Computed properties of KRb2TeF (P4/mmm)

This crystal was built from CsRb2TeF (P4/mmm) by replacing Cs by K.

How was it computed?
We optimised the atoms and lattice with plane-wave PBEsol in VASP, keeping the symmetry. We then ran the hybrid HSE06 (VASP) and TASK (GPAW) on the result. For comparison we relaxed it with the machine-learned potential SevenNet-l3i5.

Computing times, on virtual CPUs of a shared Intel Xeon server
Method | k-points | One run
PBEsol (VASP) | 4×4×4 | not given
TASK (GPAW) | 4×4×4 | 2.4 min on 2 CPUs
r2SCAN (VASP) | 4×4×4 | not given
N12-SX (VASP) | 3×3×2 | not given
HSE06 (VASP) | 3×3×2 | not given
HSE06+BSE (VASP) | 7×7×7 | not given
SevenNet-l3i5 | n/a | under 1 s on 1 CPU
One run is the wall time to compute the 5-atom cell from scratch, at fixed geometry with those k-points, plus any analysis of its bands, orbitals and charges, which differs between methods. The time of a method with +BSE in its name includes its semilocal bands and screening, but not the run whose gap it borrows.

Spin-orbit coupling is left out of the properties listed below, though the crystal holds Te. TASK is a meta-GGA for band gaps, whose exchange depends strongly on the kinetic energy density, with LDA correlation.

Where are the atoms?
The crystal is tetragonal (P4/mmm). Its primitive cell in fractional coordinates:
a, b, c = 5.44, 5.44, 5.313 Å; α, β, γ = 90°, 90°, 90°
F 0 0 0.5
Rb 0 0.5 0.5
Rb 0.5 0 0.5
Te 0.5 0.5 0
K 0 0 0

Rb has 2 F at 2.72 and 4 Te at 3.80 Å; K has 2 F at 2.66 and 4 Te at 3.85 Å.

What is known of its stability?
At 0 K, PBEsol finds no imaginary vibration at the zone centre, though SevenNet-l3i5 finds a vibration that is very soft or unstable.

What does the calculation predict?
Band gap (eV): PBEsol gives 2.09, HSE06 gives 3.08, TASK gives 4.63
Formation energy (eV/atom): PBEsol gives −1.692, SevenNet-l3i5 gives −1.694
Volume per atom (Å³): PBEsol gives 31.45, SevenNet-l3i5 gives 33.41
Mean static permittivity: PBEsol gives 10.8
Bulk modulus (GPa): PBEsol gives 21, SevenNet-l3i5 gives 20
Harmonic-mean electron mass (m_e): PBEsol gives 0.255, TASK gives 0.418
Harmonic-mean hole mass (m_e): PBEsol gives 0.57, TASK gives 0.88
Mean electronic permittivity: PBEsol gives 3.83
Shear modulus (GPa): PBEsol gives 13, SevenNet-l3i5 gives 9

In PBEsol the gap is direct; the valence edge is mainly Te p; the conduction edge is mainly Te s, Rb s and K s. Excitons were added by the Bethe-Salpeter equation (HSE06+BSE, in VASP), on r2SCAN bands moved rigidly to the gap of HSE06. The equation's k-mesh and limited bands can put its refractive index 5% off, or 10% near the absorption edge. HSE06's gap is often 1 to 3 eV too narrow in a wide-gap crystal, and about 1 eV in a thin film, which puts the excitons too low by as much, and an index up to 15% too high. In HSE06+BSE, the mean refractive index at 589 nm is 2.28.